Relaxed structures: La2Au4CdGe

Biaxial strain was applied to La2Au4CdGe in the (10-10) plane. Positive strain is tensile. Indices refer to the conventional cell of the ordered crystal (R-3m). The atoms and the rest of the lattice relaxed, so that the only stress is the imposed one.

La2Au4CdGe (R-3m), +0.8% biaxial strain in the (10-10) plane, relaxed in PBEsol (VASP):
{"group": "C2/m", "cell": {"a": 8.198, "b": 4.823, "c": 9.395, "beta": 106.5}, "sites": [["Au", "4i", 0.1354, 0, 0.4013], ["Au", "4i", 0.1373, 0.5, 0.9128], ["Cd", "2a", 0, 0, 0], ["Ge", "2d", 0, 0.5, 0.5], ["La", "4i", 0.2486, 0, 0.7456]]}

La2Au4CdGe (R-3m), +1.6% biaxial strain in the (10-10) plane, relaxed in PBEsol (VASP):
{"group": "C2/m", "cell": {"a": 8.12, "b": 4.861, "c": 9.44, "beta": 105.89}, "sites": [["Au", "4i", 0.1373, 0.5, 0.914], ["Au", "4i", 0.1374, 0, 0.4024], ["Cd", "2a", 0, 0, 0], ["Ge", "2d", 0, 0.5, 0.5], ["La", "4i", 0.2486, 0, 0.7455]]}

La2Au4CdGe (R-3m), +2.4% biaxial strain in the (10-10) plane, relaxed in PBEsol (VASP):
{"group": "C2/m", "cell": {"a": 8.048, "b": 4.899, "c": 9.484, "beta": 105.25}, "sites": [["Au", "4i", 0.1373, 0.5, 0.9149], ["Au", "4i", 0.1388, 0, 0.4033], ["Cd", "2a", 0, 0, 0], ["Ge", "2d", 0, 0.5, 0.5], ["La", "4i", 0.2488, 0, 0.7452]]}

La2Au4CdGe (R-3m), +2.4% biaxial strain in the (10-10) plane, other dimensions held, relaxed in PBEsol (VASP):
{"group": "C2/m", "cell": {"a": 8.287, "b": 4.899, "c": 9.559, "beta": 106.8}, "sites": [["Au", "4i", 0.1376, 0.5, 0.9163], ["Au", "4i", 0.1394, 0, 0.402], ["Cd", "2a", 0, 0, 0], ["Ge", "2d", 0, 0.5, 0.5], ["La", "4i", 0.2464, 0, 0.7448]]}
